Computed properties of Ti2VAlC2 (P3m1)

This crystal was derived from Ti2NbAlC2 (P3m1; itself made from Ti3AlC2 by substitution) by replacing Nb by V.

r2SCAN: meta-GGA DFT (our DFT code), gave the structure
PBEsol: plane-wave DFT (our DFT code), relaxed for itself

Computing times, on virtual CPUs of a shared AMD EPYC server
Method | k-points | One run
r2SCAN (our DFT code) | 12×12×2 | 79 s on 1 CPU
PBEsol (our DFT code) | 12×12×2 | 48 s on 1 CPU
rMS-RPBEl (VASP) | 12×12×2 | not given
r2SCAN+rVV10 (VASP) | 12×12×2 | not given
HSE06 (our DFT code) | 11×11×2 | 1.7 min on 6 CPUs
HSE03 (our DFT code) | 11×11×2 | 1.9 min on 6 CPUs
One run is the wall time to compute the 12-atom cell from scratch, at fixed geometry with those k-points, plus any analysis of its bands, orbitals and charges, which differs between methods.

The formation energy's elemental references include diamond-cubic C. The resistivity is only the part that phonons cause in a perfect, ordered crystal, by the Boltzmann equation with harmonic phonons and no thermal expansion. In tests, half of 74 compounds measured 1.1 to 2 times r2SCAN's value, or 1.2 to 2.1 times PBEsol's, in part from their defects. A quarter measured more, carbides often several times as much, and a few about a third less than was computed. The mean over directions is the inverse of the mean conductivity, and is near a polycrystal's value.

The crystal is trigonal (P3m1). Its primitive cell in fractional coordinates:
a, b, c = 3.022, 3.022, 18.259 Å; α, β, γ = 90°, 90°, 120°
C 0.3333 0.6667 0.4246
C 0.6667 0.3333 0.9366
C 0.3333 0.6667 0.0677
C 0.6667 0.3333 0.5671
Al 0 0 0.7521
Al 0 0 0.2525
Ti 0.3333 0.6667 0.8771
Ti 0.3333 0.6667 0.6268
Ti 0.6667 0.3333 0.1276
Ti 0 0 0.4959
V 0.6667 0.3333 0.3693
V 0 0 0.0025

At 0 K, r2SCAN finds no imaginary vibration in a supercell of 600 atoms.

Formation energy (eV/atom): r2SCAN gives −0.832, PBEsol gives −0.766
Volume per atom (Å³): r2SCAN gives 12.04, PBEsol gives 11.82
Resistivity from phonons at 300 K (mean over directions), in μΩ cm: r2SCAN gives 41.5
Bulk modulus (GPa): PBEsol gives 178

It has no band gap in r2SCAN, and the states at the Fermi level are mainly Ti d and V d. It has none in HSE06 or HSE03 either.